Tetragonal SrFeNS2 from first principles

SrFeNS2 was modelled from SrFeNO2 (P4/mmm; itself made from SrFeO3 by substitution) by replacing O by S.

GPAW relaxed the cell in PBE, with GPAW's PBE PAW data sets, plane waves to 850 eV, Gaussian smearing of 0.1 eV.

Computing times, on virtual CPUs of a shared server
Method | k-points | One run
PBE (GPAW) | 10×10×11 | 2.7 min on 8 CPUs
One run is the wall time to compute the 5-atom cell from scratch, at fixed geometry with those k-points, plus any analysis of its bands, orbitals and charges, which differs between methods.

The cell's proportions changed by 22% as it relaxed. A machine-learned potential finds that this structure, once disturbed, distorts and gains at least 21 meV per atom. The density of states is a broadened average over interpolated bands, and can be 20% or more from the value at the Fermi level itself. The formation energy's elemental references include the S8 molecule. The spins were started parallel, and another order may lie lower.

The crystal is tetragonal (P4/mmm). Its primitive cell in extended XYZ format, in Å:
5
Lattice="4.888 0 0 0 4.888 0 0 0 3.5859" pbc="T T T"
N 2.444 2.444 0
S 0 2.444 1.793
S 2.444 0 1.793
Fe 2.444 2.444 1.793
Sr 0 0 0

Property | PBE
Formation energy (eV/atom) | −0.513
Spin moment per atom (μB) | 0.31
Volume per atom (Å³) | 17.14
Density of states at E_F (states/eV per atom) | 0.76

It has no band gap in PBE, and the states at the Fermi level are mainly Fe d.